Relaxed structures: Zn2SeTe

Biaxial strain was applied to Zn2SeTe in the (10-10) plane. Positive strain is tensile. The atoms and the rest of the lattice relaxed, so that the only stress is the imposed one.

Zn2SeTe (P3m1), -2% biaxial strain in the (10-10) plane, relaxed in PBE (VASP):
{"group": "Cm", "cell": {"a": 7.41, "b": 4.128, "c": 6.777, "beta": 90.08}, "sites": [["Se", "2a", 0.1716, 0.5, 0.3781], ["Te", "2a", 0.494, 0.5, 0.8741], ["Zn", "2a", 0.0021, 0, 0.4842], ["Zn", "2a", 0.1656, 0.5, 0.0153]]}

Zn2SeTe (P3m1), -1% biaxial strain in the (10-10) plane, relaxed in PBE (VASP):
{"group": "Cm", "cell": {"a": 7.351, "b": 4.17, "c": 6.846, "beta": 90.03}, "sites": [["Se", "2a", 0.1691, 0.5, 0.3771], ["Te", "2a", 0.497, 0.5, 0.8736], ["Zn", "2a", 0.001, 0, 0.4851], ["Zn", "2a", 0.1662, 0.5, 0.016]]}

Zn2SeTe (P3m1), +1% biaxial strain in the (10-10) plane, relaxed in PBE (VASP):
{"group": "Cm", "cell": {"a": 7.241, "b": 4.254, "c": 6.984, "beta": 90.03}, "sites": [["Se", "2a", 0.3357, 0, 0.3752], ["Te", "2a", 0.4971, 0.5, 0.8727], ["Zn", "2a", 0.001, 0, 0.4868], ["Zn", "2a", 0.3328, 0, 0.0171]]}

Zn2SeTe (P3m1), +2% biaxial strain in the (10-10) plane, relaxed in PBE (VASP):
{"group": "Cm", "cell": {"a": 7.191, "b": 4.296, "c": 7.053, "beta": 90.04}, "sites": [["Se", "2a", 0.3377, 0, 0.3744], ["Te", "2a", 0.4946, 0.5, 0.8724], ["Zn", "2a", 0.0018, 0, 0.4875], ["Zn", "2a", 0.3326, 0, 0.0174]]}

Zn2SeTe (P3m1), +2% biaxial strain in the (10-10) plane, other dimensions held, relaxed in PBE (VASP):
{"group": "Cm", "cell": {"a": 7.295, "b": 4.296, "c": 7.053, "beta": 90.0}, "sites": [["Se", "2a", 0.3355, 0, 0.3747], ["Te", "2a", 0.4972, 0.5, 0.8732], ["Zn", "2a", 0.0008, 0, 0.4871], ["Zn", "2a", 0.3331, 0, 0.0167]]}
